Hexagonal Ho5NiAg3 from first principles

The starting structure is that of Tb5NiPb3 (P63/mcm), with Tb replaced by Ho, and Pb replaced by Ag.

VASP relaxed the atoms and the lattice in PBE, with PBE PAW potentials (Ni_pv, Ag, Ho_3), a 520 eV cutoff, Gaussian smearing of 0.1 eV and 4×4×4 k-points along the computed cell's own vectors. The spins are collinear and spin–orbit coupling is left out, so no moment has an orbital part. An atom's moment is the part within a sphere round it, so the atoms' moments needn't add up to the cell's.

Computing times, on virtual CPUs of a shared server
Method | k-points | Work | Runs | Total CPU time
PBE (VASP) | 4×4×4 | 1 cell of 18 atoms, relaxed | 4 | 3 h
A total includes any relaxation, mostly from another method's geometry, and further runs for band edges, spin states, other properties or references, whose cells and meshes can differ.

The 4f electrons of Ho are frozen in the core, as in Ho³⁺, so no computed moment includes theirs. By Hund's rules the free ion has 10 μB, from spin and orbit together, and a crystal's field can lower that. The PBE formation energy is against the pure elements, each relaxed by the same method, and has no fitted corrections. In a test on known compounds, such values lay typically 0.05 eV per atom from measured enthalpies, and over 0.18 in one case of ten. It doesn't show whether the crystal is stable against other compounds.

The crystal is hexagonal (P63/mcm). Its 18-atom cell in JSON:
{"lattice_angstrom": [[8.8497, 0.0, 0.0], [-4.4249, 7.6641, 0.0], [0.0, 0.0, 6.4481]], "species": ["Ni", "Ni", "Ag", "Ag", "Ag", "Ag", "Ag", "Ag", "Ho", "Ho", "Ho", "Ho", "Ho", "Ho", "Ho", "Ho", "Ho", "Ho"], "fractional": [[0.0, 0.0, 0.5], [0.0, 0.0, 0.0], [0.0, 0.4052, 0.75], [0.5948, 0.5948, 0.75], [0.5948, 0.0, 0.25], [0.4052, 0.0, 0.75], [0.4052, 0.4052, 0.25], [0.0, 0.5948, 0.25], [0.2469, 0.0, 0.25], [0.7531, 0.7531, 0.25], [0.0, 0.7531, 0.75], [0.0, 0.2469, 0.25], [0.6667, 0.3333, 0.0], [0.3333, 0.6667, 0.0], [0.7531, 0.0, 0.75], [0.2469, 0.2469, 0.75], [0.6667, 0.3333, 0.5], [0.3333, 0.6667, 0.5]]}

Spin moments in μB, without the 4f electrons of Ho, in the same order of atoms:
PBE: 0.00 0.00 0.00 0.00 0.00 0.00 0.00 0.00 0.00 0.00 0.00 0.00 0.00 0.00 0.00 0.00 0.00 0.00

Property | Method and value
Net spin moment of the 18-atom cell, without the 4f electrons of Ho | PBE gives 0.00 μB
Formation energy | PBE gives −0.273 eV/atom
Volume | PBE gives 24.30 Å³ per atom

In PBE the state given has no atom with a moment of 0.1 μB or more, and no gap or one of under 0.1 eV. Its spins started with sizes of 1.5 μB on Ni. The crystal was first relaxed from a start with parallel spins, and one other pattern of signs was then tried at that geometry. That ended with much the same moments as the first. An order that wasn't tried may lie lower. The relaxation kept the symmetry of the atoms and their starting spins. Any distortions of under 0.02 Å were then averaged out.